Relaxed structures from a DFT study of interstitial Mg in Si3N4 (P63/m)

They can include metastable forms, forms that only their symmetry keeps from distorting, and reference structures, such as a clean host or a free molecule. Many lattices were held, and may come from another functional.

A supercell with the defect (1 Mg, 48 N and 36 Si atoms, charge +2), relaxed in r2SCAN:
85
Lattice="3.8027 -6.5864 5.8111 -7.6053 0 5.8111 -3.8027 -6.5864 -5.8111" pbc="T T T"
N -2.774 -8.763 -2.182
N -6.202 -6.389 -2.182
N -2.432 -4.607 -2.182
N -1.01 -11.005 -0.723
Si -3.583 -9.248 -0.733
N -5.183 -8.58 -0.726
N -9.025 -6.796 -0.723
N -1.386 -6.785 -0.726
Si -6.217 -5.445 -0.733
Si -1.607 -5.066 -0.733
N -4.839 -4.394 -0.726
N -1.373 -1.959 -0.723
Si -0.219 -10.511 0.733
N -7.6 -8.762 0.722
N -2.792 -8.755 0.724
N -0.02 -8.787 0.722
Si -6.001 -8.091 0.72
Si -8.993 -7.728 0.733
Si -1.4 -7.738 0.721
N -6.186 -6.377 0.723
N -2.43 -4.627 0.723
Si -4.007 -3.93 0.72
N -3.788 -2.21 0.723
Si -2.196 -1.521 0.733
Si -2.425 -12.023 2.179
Si -5.389 -11.663 2.196
N -3.813 -10.979 2.166
N -1.028 -10.996 2.182
Si -3.599 -9.265 2.166
N -5.184 -8.564 2.176
N -9.009 -6.784 2.182
N -1.399 -6.794 2.176
Si -6.224 -5.423 2.166
Si 1.387 -5.422 2.196
Si -9.199 -5.061 2.179
Si -1.584 -5.071 2.166
N -7.602 -4.381 2.166
N -4.825 -4.401 2.176
N 0.007 -4.399 2.166
Si -7.406 -2.674 2.196
Si 0.217 -2.676 2.179
N -1.371 -1.979 2.182
N -6.224 -11.195 3.635
Si -7.809 -10.494 3.646
Si -0.217 -10.497 3.632
N -7.595 -8.78 3.645
N -2.793 -8.764 3.626
N -0.007 -8.774 3.646
Si -6.019 -8.096 3.615
Si 1.585 -8.102 3.646
Si -1.387 -7.751 3.615
Si -8.982 -7.737 3.632
N -6.194 -6.372 3.625
N 1.399 -6.379 3.635
N -2.421 -4.623 3.625
Si -4.002 -3.913 3.615
N -6.583 -2.185 3.636
N -3.806 -2.205 3.646
Si -2.209 -1.525 3.632
Si -5.183 -1.163 3.646
Si -5.407 -11.668 5.091
N -3.808 -10.998 5.089
Si -3.575 -9.319 5.064
N -5.107 -8.447 5.095
N -1.54 -6.785 5.095
Si -6.282 -5.417 5.064
Si 1.4 -5.435 5.091
Si -1.55 -5.023 5.064
N -4.762 -4.527 5.095
N -7.62 -4.376 5.089
N 0.02 -4.385 5.089
Si -7.401 -2.656 5.091
Mg -3.803 -6.586 5.809
N -6.224 -11.179 6.537
N -2.843 -8.646 6.528
N -6.066 -6.387 6.527
N 1.386 -6.388 6.537
N -2.498 -4.726 6.527
N -6.569 -2.193 6.537
Si -6.055 -8.149 6.558
Si -1.323 -7.755 6.559
Si -4.03 -3.855 6.558
N -5.184 -8.55 7.997
N -1.412 -6.801 7.997
N -4.812 -4.409 7.997

A supercell with the defect (1 Mg, 120 N and 90 Si atoms, charge +2), relaxed in r2SCAN:
211
Lattice="0 -13.1728 0 -11.408 -6.5864 0 0 0 -14.5277" pbc="T T T"
N -10.023 -17.765 -13.804
N -6.644 -15.23 -13.812
Si -9.857 -14.739 -13.78
Si -5.123 -14.339 -13.78
N -9.867 -12.976 -13.812
N -2.419 -12.971 -13.804
N -6.304 -11.312 -13.812
Si -0.217 -10.514 -13.798
Si -7.836 -10.44 -13.78
N -10.373 -8.783 -13.804
N -7.603 -8.761 -13.812
N -2.794 -8.752 -13.8
N -0.019 -8.79 -13.812
Si -6.001 -8.092 -13.801
Si -8.997 -7.727 -13.798
Si -1.399 -7.738 -13.801
N -6.183 -6.377 -13.8
N -2.431 -4.63 -13.8
Si -4.007 -3.929 -13.801
N -3.786 -2.208 -13.812
Si -2.194 -1.517 -13.798
N -7.598 -17.554 -12.368
N -11.404 -10.989 -12.368
N -3.815 -10.975 -12.368
N -1.023 -11.004 -12.35
N -5.191 -8.572 -12.352
N -9.019 -6.785 -12.35
N -1.389 -6.796 -12.352
N -4.828 -4.391 -12.352
N -1.367 -1.97 -12.35
Si -9.195 -18.233 -12.345
Si -7.402 -15.847 -12.328
N -8.985 -15.139 -12.346
N -5.213 -13.384 -12.346
Si -10.023 -12.011 -12.328
Si -2.428 -12.019 -12.346
Si -5.391 -11.66 -12.328
N -8.619 -10.995 -12.346
Si -11.193 -9.266 -12.346
Si -3.598 -9.257 -12.345
Si -6.217 -5.428 -12.345
Si -1.592 -5.074 -12.345
N -10.028 -17.783 -10.899
N -6.59 -15.339 -10.896
Si -9.824 -14.695 -10.878
Si -5.177 -14.333 -10.878
N -9.989 -12.969 -10.896
N -2.402 -12.966 -10.899
N -6.237 -11.21 -10.896
Si -7.815 -10.49 -10.878
Si -0.21 -10.504 -10.892
N -10.386 -8.77 -10.899
N -7.608 -8.778 -10.905
N -2.788 -8.76 -10.9
N -0.002 -8.786 -10.905
Si -6.016 -8.103 -10.892
Si -8.992 -7.738 -10.892
Si -1.383 -7.745 -10.892
N -6.192 -6.378 -10.9
N -2.427 -4.621 -10.9
Si -4.009 -3.911 -10.892
N -3.798 -2.195 -10.905
Si -2.206 -1.516 -10.892
N -3.804 -10.976 -9.452
N -7.604 -4.391 -9.452
N -0.001 -4.392 -9.452
Si -9.196 -18.24 -9.44
Si -7.396 -15.849 -9.436
N -8.98 -15.144 -9.441
N -5.211 -13.377 -9.441
Si -10.028 -12.016 -9.436
Si -2.422 -12.017 -9.44
Si -5.393 -11.653 -9.436
N -8.625 -10.997 -9.441
N -1.017 -11 -9.444
Si -11.198 -9.262 -9.44
Si -3.595 -9.259 -9.441
N -5.181 -8.557 -9.446
N -9.018 -6.792 -9.444
N -1.406 -6.795 -9.446
Si -6.221 -5.43 -9.441
Si -1.592 -5.071 -9.441
N -4.82 -4.407 -9.446
N -1.373 -1.967 -9.444
N -10.031 -17.788 -7.99
N -6.585 -15.348 -7.991
Si -9.818 -14.694 -7.986
Si -5.182 -14.329 -7.986
N -9.999 -12.969 -7.991
N -2.395 -12.966 -7.99
N -6.232 -11.202 -7.991
Si -7.816 -10.496 -7.986
Si -0.209 -10.5 -7.989
N -10.39 -8.764 -7.99
N -7.606 -8.781 -7.992
N -2.786 -8.761 -7.992
N 0 -8.783 -7.992
Si -6.015 -8.104 -7.99
Si -8.989 -7.742 -7.989
Si -1.382 -7.743 -7.99
N -6.194 -6.38 -7.992
N -2.428 -4.619 -7.992
Si -4.011 -3.912 -7.99
N -3.801 -2.195 -7.992
Si -2.21 -1.517 -7.989
Si -9.196 -18.241 -6.538
Si -7.395 -15.85 -6.542
N -8.979 -15.144 -6.537
N -5.212 -13.377 -6.537
Si -10.029 -12.017 -6.542
Si -2.421 -12.016 -6.538
Si -5.392 -11.652 -6.541
N -8.625 -10.998 -6.537
N -3.802 -10.976 -6.536
N -1.017 -10.998 -6.536
Si -11.2 -9.261 -6.538
Si -3.594 -9.259 -6.539
N -5.18 -8.557 -6.538
N -9.016 -6.793 -6.536
N -1.407 -6.793 -6.538
Si -6.221 -5.431 -6.539
Si -1.593 -5.069 -6.539
N -7.604 -4.392 -6.536
N -4.821 -4.408 -6.538
N -0.002 -4.391 -6.536
N -1.375 -1.968 -6.536
N -10.029 -17.788 -5.082
N -6.585 -15.349 -5.087
Si -9.818 -14.692 -5.092
Si -5.183 -14.329 -5.092
N -10 -12.968 -5.087
N -2.396 -12.964 -5.082
N -6.231 -11.202 -5.087
Si -7.815 -10.497 -5.092
Si -0.207 -10.5 -5.087
N -10.39 -8.766 -5.082
N -7.607 -8.782 -5.076
N -2.785 -8.759 -5.084
N 0.001 -8.783 -5.076
Si -6.015 -8.106 -5.088
Si -8.99 -7.743 -5.087
Si -1.381 -7.742 -5.088
N -6.193 -6.381 -5.084
N -2.43 -4.619 -5.084
Si -4.013 -3.911 -5.088
N -3.802 -2.194 -5.076
Si -2.211 -1.516 -5.087
Si -9.194 -18.243 -3.636
Si -7.396 -15.855 -3.65
N -8.974 -15.135 -3.632
N -5.221 -13.376 -3.632
Si -10.033 -12.013 -3.65
Si -2.42 -12.014 -3.636
Si -5.387 -11.65 -3.65
N -8.621 -11.006 -3.632
N -3.801 -10.973 -3.623
N -1.014 -10.999 -3.628
Si -11.202 -9.262 -3.636
Si -3.592 -9.255 -3.636
N -5.183 -8.563 -3.629
N -9.019 -6.795 -3.628
N -1.401 -6.793 -3.629
Si -6.219 -5.434 -3.636
Si -1.597 -5.07 -3.636
N -7.602 -4.395 -3.623
N -4.824 -4.403 -3.629
N -0.005 -4.392 -3.623
N -1.375 -1.965 -3.628
N -10.02 -17.774 -2.176
N -11.396 -15.37 -2.16
N -6.592 -15.351 -2.182
N -3.807 -15.357 -2.16
Si -9.82 -14.686 -2.2
Si -5.188 -14.334 -2.2
N -9.998 -12.962 -2.182
N -2.414 -12.963 -2.176
N -6.226 -11.206 -2.182
Si -7.809 -10.498 -2.2
Si -0.204 -10.502 -2.183
N -10.382 -8.781 -2.176
N -7.613 -8.791 -2.16
N -2.78 -8.755 -2.178
Si -6.016 -8.112 -2.182
Si -8.993 -7.745 -2.183
Si -1.375 -7.74 -2.182
N -6.192 -6.388 -2.178
N -2.436 -4.617 -2.178
Si -4.017 -3.907 -2.182
Si -2.21 -1.512 -2.183
Si -9.209 -18.254 -0.727
Si -7.374 -15.906 -0.748
N -8.906 -15.033 -0.716
N -5.343 -13.369 -0.716
Si -10.088 -12.006 -0.748
Si -2.403 -12.021 -0.727
Si -5.354 -11.606 -0.748
N -8.566 -11.116 -0.716
N -3.783 -10.969 -0.716
N -1.008 -11.007 -0.728
Si -11.204 -9.243 -0.727
Si -3.585 -9.245 -0.73
N -5.187 -8.58 -0.724
N -9.028 -6.796 -0.728
N -1.383 -6.788 -0.724
Si -6.214 -5.445 -0.73
Si -1.609 -5.069 -0.73
N -7.608 -4.412 -0.716
N -4.837 -4.39 -0.724
N -0.017 -4.378 -0.716
N -1.372 -1.956 -0.728
Mg -7.605 -13.173 -0.001

A supercell with the defect (1 Mg, 48 N and 36 Si atoms, charge +2), relaxed in HSE06:
85
Lattice="3.7991 -6.5802 5.8041 -7.5982 0 5.8041 -3.7991 -6.5802 -5.8041" pbc="T T T"
N -2.77 -8.754 -2.179
N -6.197 -6.384 -2.18
N -2.431 -4.601 -2.18
N -1.011 -10.994 -0.723
Si -3.578 -9.24 -0.732
N -5.178 -8.574 -0.725
N -9.016 -6.788 -0.723
N -1.383 -6.777 -0.725
Si -6.214 -5.441 -0.733
Si -1.605 -5.058 -0.733
N -4.837 -4.389 -0.726
N -1.37 -1.958 -0.723
Si -0.221 -10.5 0.732
N -7.593 -8.754 0.721
N -0.02 -8.778 0.721
N -2.788 -8.746 0.722
Si -5.995 -8.085 0.719
Si -8.983 -7.719 0.732
Si -1.397 -7.729 0.719
N -6.18 -6.373 0.722
N -2.429 -4.622 0.722
Si -4.005 -3.926 0.719
N -3.785 -2.208 0.721
Si -2.194 -1.521 0.732
Si -2.425 -12.013 2.176
Si -5.385 -11.651 2.193
N -3.81 -10.969 2.163
N -1.029 -10.986 2.179
Si -3.594 -9.257 2.162
N -5.178 -8.557 2.173
N -9 -6.776 2.179
N -1.397 -6.785 2.173
Si -6.22 -5.419 2.162
Si 1.385 -5.418 2.193
Si -9.191 -5.054 2.176
Si -1.583 -5.064 2.162
N -7.595 -4.376 2.163
N -4.822 -4.397 2.172
N 0.007 -4.395 2.163
Si -7.397 -2.671 2.193
Si 0.219 -2.674 2.176
N -1.368 -1.978 2.179
N -6.219 -11.183 3.631
Si -7.804 -10.483 3.641
Si -0.219 -10.486 3.627
N -7.588 -8.771 3.64
N -2.789 -8.755 3.621
N -0.007 -8.766 3.641
Si -6.012 -8.09 3.61
Si 1.583 -8.097 3.641
Si -8.972 -7.728 3.627
Si -1.385 -7.742 3.61
N -6.188 -6.367 3.62
N 1.397 -6.375 3.631
N -2.42 -4.618 3.62
Si -4 -3.909 3.61
N -6.575 -2.183 3.631
N -3.802 -2.204 3.641
Si -2.206 -1.526 3.627
Si -5.177 -1.161 3.641
Si -5.402 -11.655 5.084
N -3.805 -10.986 5.083
Si -3.569 -9.309 5.058
N -5.1 -8.437 5.088
N -1.541 -6.778 5.088
Si -6.277 -5.415 5.058
Si 1.397 -5.431 5.084
Si -1.551 -5.017 5.058
N -4.757 -4.525 5.088
N -7.612 -4.372 5.083
N 0.02 -4.382 5.083
Si -7.392 -2.654 5.084
Mg -3.799 -6.58 5.804
N -6.22 -11.166 6.529
N -2.841 -8.635 6.52
Si -6.047 -8.143 6.55
Si -1.321 -7.745 6.55
N -6.058 -6.382 6.519
N 1.383 -6.383 6.529
N -2.498 -4.723 6.519
Si -4.029 -3.852 6.55
N -6.561 -2.191 6.529
N -5.178 -8.542 7.987
N -1.411 -6.793 7.987
N -4.809 -4.405 7.987

A supercell with the defect (1 Mg, 48 N and 36 Si atoms, charge +2), relaxed in PBEsol:
85
Lattice="3.8129 -6.6042 5.8211 -7.6259 0 5.8211 -3.8129 -6.6042 -5.8211" pbc="T T T"
N -2.769 -8.784 -2.186
N -6.223 -6.418 -2.186
N -2.447 -4.61 -2.186
N -1.024 -11.038 -0.725
Si -3.58 -9.276 -0.735
N -5.191 -8.617 -0.728
N -9.047 -6.803 -0.724
N -1.38 -6.791 -0.728
Si -6.244 -5.47 -0.735
Si -1.615 -5.066 -0.735
N -4.867 -4.404 -0.728
N -1.368 -1.972 -0.724
Si -0.233 -10.536 0.734
N -7.619 -8.784 0.723
N -2.789 -8.775 0.724
N -0.022 -8.81 0.723
Si -6.012 -8.125 0.721
Si -9.008 -7.738 0.734
Si -1.396 -7.748 0.721
N -6.205 -6.405 0.724
N -2.445 -4.632 0.724
Si -4.031 -3.939 0.721
N -3.798 -2.217 0.723
Si -2.198 -1.538 0.734
Si -2.442 -12.065 2.183
Si -5.41 -11.682 2.199
N -3.823 -11.009 2.169
N -1.044 -11.028 2.185
Si -3.596 -9.292 2.169
N -5.191 -8.599 2.179
N -9.029 -6.79 2.186
N -1.397 -6.8 2.179
Si -6.25 -5.448 2.169
Si 1.383 -5.448 2.198
Si -9.228 -5.061 2.183
Si -1.593 -5.071 2.169
N -7.623 -4.393 2.169
N -4.851 -4.414 2.179
N 0.007 -4.41 2.169
Si -7.412 -2.682 2.199
Si 0.231 -2.686 2.183
N -1.366 -1.994 2.186
N -6.248 -11.214 3.642
Si -0.231 -10.522 3.638
N -2.789 -8.784 3.631
Si -6.029 -8.131 3.622
Si -1.383 -7.76 3.622
Si -8.997 -7.747 3.638
N -6.213 -6.401 3.63
N 1.397 -6.408 3.642
N -2.437 -4.627 3.63
Si -4.027 -3.922 3.622
N -6.588 -2.19 3.642
Si -2.211 -1.543 3.638
Si -7.843 -10.52 3.651
N -7.616 -8.803 3.652
N -0.007 -8.798 3.652
Si 1.593 -8.137 3.651
N -3.816 -2.211 3.652
Si -5.189 -1.156 3.651
Si -5.426 -11.687 5.099
N -3.819 -11.028 5.097
Si -3.569 -9.345 5.073
N -5.11 -8.474 5.103
N -1.546 -6.792 5.103
Si 1.396 -5.46 5.099
Si -6.308 -5.445 5.073
Si -1.561 -5.023 5.073
N -4.784 -4.546 5.103
N -7.641 -4.386 5.097
N 0.021 -4.398 5.097
Si -7.408 -2.665 5.099
Mg -3.813 -6.604 5.821
N -6.247 -11.195 6.548
N -2.842 -8.662 6.539
N -6.08 -6.416 6.539
N 1.38 -6.417 6.548
N -2.516 -4.734 6.539
N -6.572 -2.2 6.548
Si -6.064 -8.186 6.569
Si -1.318 -7.763 6.569
Si -4.057 -3.863 6.568
N -5.189 -8.581 8.011
N -1.413 -6.807 8.011
N -4.837 -4.424 8.011
